Relaxed structures: MgZnO2

In strained MgZnO2, one Mg atom in 9 was replaced by Y, In or La. All runs used one cell of 36 atoms, in which the atoms and the lattice normal to the strained plane relaxed.

MgZnO2 (P3m1), under -1% of biaxial strain in the (0001) plane, relaxed in PBE (VASP):
{"group": "P3m1", "cell": {"a": 3.267, "c": 5.26}, "sites": [["Mg", "1c", "2/3", "1/3", 0.0037], ["O", "1a", 0, 0, 0.1153], ["O", "1c", "2/3", "1/3", 0.6239], ["Zn", "1a", 0, 0, 0.4964]]}

Y substituting for Mg in MgZnO2 (P3m1), under -1% of biaxial strain in the (0001) plane, 1 in 9, relaxed in PBE (VASP):
{"group": "R3m", "cell": {"a": 9.801, "c": 16.091}, "sites": [["Mg", "3a", 0, 0, 0.2224], ["Mg", "3a", 0, 0, 0.5567], ["Mg", "18c", 0.0008, 0.3396, 0.8893], ["O", "3a", 0, 0, 0.0955], ["O", "3a", 0, 0, 0.4323], ["O", "3a", 0, 0, 0.7523], ["O", "9b", 0.0973, 0.5486, 0.5974], ["O", "9b", 0.1086, 0.5543, 0.259], ["O", "9b", 0.1101, 0.2201, 0.2622], ["O", "18c", 0.0025, 0.3352, 0.4321], ["Y", "3a", 0, 0, 0.8861], ["Zn", "9b", 0.1036, 0.5518, 0.383], ["Zn", "9b", 0.1066, 0.5533, 0.7252], ["Zn", "9b", 0.1103, 0.2206, 0.388]]}

In substituting for Mg in MgZnO2 (P3m1), under -1% of biaxial strain in the (0001) plane, 1 in 9, relaxed in PBE (VASP):
{"group": "R3m", "cell": {"a": 9.801, "c": 16.051}, "sites": [["In", "3a", 0, 0, 0.8859], ["Mg", "3a", 0, 0, 0.2244], ["Mg", "3a", 0, 0, 0.556], ["Mg", "18c", 0.0035, 0.3338, 0.2223], ["O", "3a", 0, 0, 0.0985], ["O", "3a", 0, 0, 0.4309], ["O", "3a", 0, 0, 0.7534], ["O", "9b", 0.1, 0.55, 0.598], ["O", "9b", 0.11, 0.555, 0.2594], ["O", "9b", 0.111, 0.222, 0.2617], ["O", "18c", 0.0014, 0.3345, 0.4314], ["Zn", "9b", 0.1046, 0.5523, 0.3839], ["Zn", "9b", 0.1096, 0.5548, 0.7251], ["Zn", "9b", 0.111, 0.2219, 0.3874]]}

La substituting for Mg in MgZnO2 (P3m1), under -1% of biaxial strain in the (0001) plane, 1 in 9, relaxed in PBE (VASP):
{"group": "R3m", "cell": {"a": 9.801, "c": 16.201}, "sites": [["La", "3a", 0, 0, 0.8788], ["Mg", "3a", 0, 0, 0.2244], ["Mg", "3a", 0, 0, 0.5591], ["Mg", "18c", 0.0026, 0.3421, 0.8895], ["O", "3a", 0, 0, 0.0978], ["O", "3a", 0, 0, 0.4343], ["O", "3a", 0, 0, 0.7374], ["O", "9b", 0.0892, 0.5446, 0.6004], ["O", "9b", 0.1054, 0.5527, 0.257], ["O", "9b", 0.1099, 0.2199, 0.2643], ["O", "18c", 0.0004, 0.3299, 0.7665], ["Zn", "9b", 0.0992, 0.5496, 0.3797], ["Zn", "9b", 0.1069, 0.5534, 0.726], ["Zn", "9b", 0.1102, 0.2205, 0.3895]]}
